Computed properties of Hf3Rh6Zn2Ga (Immm)

Hf3Rh6Zn2Ga was modelled from HfRh2Zn (Fm-3m) by replacing 33.3% of the Zn by Ga in an ordered pattern.

r2SCAN: meta-GGA DFT (our DFT code), gave the structure
HSE06: hybrid DFT (our DFT code), relaxed for itself
PBEsol: plane-wave DFT (our DFT code), relaxed for itself

Computing times, on virtual CPUs of a shared AMD EPYC server
Method | k-points | One run
r2SCAN (our DFT code) | 10×10×10 | 2.7 min on 2 CPUs
PBEsol (our DFT code) | 10×10×10 | 98 s on 2 CPUs
OFR2 (VASP) | 10×10×10 | not given
r2SCAN+SOC (our DFT code) | 10×10×10 | 1.9 min on 8 CPUs
HSE06 (our DFT code) | 10×10×10 | 1.7 min on 16 CPUs
HSE12 (our DFT code) | 10×10×10 | 1.9 min on 16 CPUs
One run is the wall time to compute the 12-atom cell from scratch, at fixed geometry with those k-points, plus any analysis of its bands, orbitals and charges, which differs between methods.

HSE06 tends to make a metal's bands too wide and its moments too large, so a GGA is often nearer to measurement. The density of states is a broadened average over interpolated bands, and can be 20% or more from the value at the Fermi level itself. The k-mesh alone changes the proportions of a cell here by 5.4%, so axial ratios and single lattice constants are uncertain by about that much.

data_Hf3Rh6Zn2Ga
_symmetry_space_group_name_H-M 'Immm'
_symmetry_Int_Tables_number 71
_cell_length_a 4.413
_cell_length_b 6.222
_cell_length_c 13.241
_cell_angle_alpha 90
_cell_angle_beta 90
_cell_angle_gamma 90
loop_
_atom_site_label
_atom_site_fract_x
_atom_site_fract_y
_atom_site_fract_z
Ga1 0 0.5 0
Zn1 0.5 0 0.1665
Rh1 0 0.2479 0.5
Rh2 0 0.2511 0.1659
Hf1 0 0 0
Hf2 0 0 0.3318

Formation energy (eV/atom): r2SCAN gives −0.918, HSE06 gives −1.081, PBEsol gives −0.847
Volume per atom (Å³): r2SCAN gives 15.15, HSE06 gives 15.16, PBEsol gives 14.94
Bulk modulus (GPa): PBEsol gives 206
Density of states within 0.4 eV of E_F (states/eV per atom): r2SCAN gives 0.43, HSE06 gives 0.33, PBEsol gives 0.45
Shear modulus (GPa): PBEsol gives 45
Debye temperature from elasticity (K): PBEsol gives 259

It has no band gap in r2SCAN. It has none in HSE06 or HSE12 either. The machine-learned potential PET-MAD-S 1.6 disagrees on the shear modulus, giving 72 GPa.

At 0 K, r2SCAN finds no imaginary vibration at the zone centre. Its r2SCAN energy of mixing from HfRh2Zn and HfRh2Ga in the Fm-3m structure is −4 meV/atom.